Mg2Zn4S3Se3 (P2/m)

Mg2Zn4S3Se3 was built from Mg2Cd4S3Se3 (P2/m; itself made from CdS by substitution) by replacing Cd by Zn.

We optimised the atoms and lattice with plane-wave r2SCAN in our DFT code, keeping the symmetry. We then ran the hybrid HSE06 (VASP) on the result. For comparison we relaxed it with PBEsol (our DFT code) and the machine-learned potential SevenNet-0.

Computing times, on virtual CPUs of a shared AMD EPYC server
Method | k-points | One run
r2SCAN (our DFT code) | 5×9×4 | 1.8 min on 1 CPU
r2SCAN (VASP) | 5×9×4 | not given
PBEsol (our DFT code) | 5×9×4 | 69 s on 1 CPU
r2SCAN+D3(BJ) (our DFT code) | 5×9×4 | 64 s on 1 CPU
HSE06 (VASP) | 3×5×2 | not given
SevenNet-0 | n/a | under 1 s on 1 CPU
One run is the wall time to compute the 12-atom cell from scratch, at fixed geometry with those k-points, plus any analysis of its bands, orbitals and charges, which differs between methods.

A machine-learned potential finds that this structure, once disturbed, distorts and gains at least 89 meV per atom. The formation energy's elemental references include the S8 molecule.

Method | Band gap (eV) | Formation energy (eV/atom) | Volume per atom (Å³) | Highest TO phonon at Γ (cm⁻¹)
r2SCAN | 0.23 | −0.890 | 18.15 | n/a
HSE06 | 0.69 | n/a | n/a | n/a
PBEsol | 0.00 | −0.737 | 17.78 | 310
SevenNet-0 | n/a | −0.709 | 18.61 | 279

At 0 K, PBEsol finds it unstable, with imaginary vibration at the zone centre (down to 125i cm⁻¹).

The crystal is monoclinic (P2/m). Its primitive cell in POSCAR format:
Mg2Zn4S3Se3
1.0
6.4161 0 0.0468
0 3.726 0
0.066 0 9.1117
Mg S Se Zn
2 3 3 4
Direct
0.8318 0.5 0.3294
0.1682 0.5 0.6706
0.8461 0.5 0.8422
0.1539 0.5 0.1578
0.5 0.5 0.5
0.6439 0 0.1665
0 0 0.5
0.3561 0 0.8335
0.6639 0 0.6623
0 0 0
0.3361 0 0.3377
0.5 0.5 0

Mg has 2 S at 2.57 to 2.62 and 4 Se at 2.67 to 2.68 Å.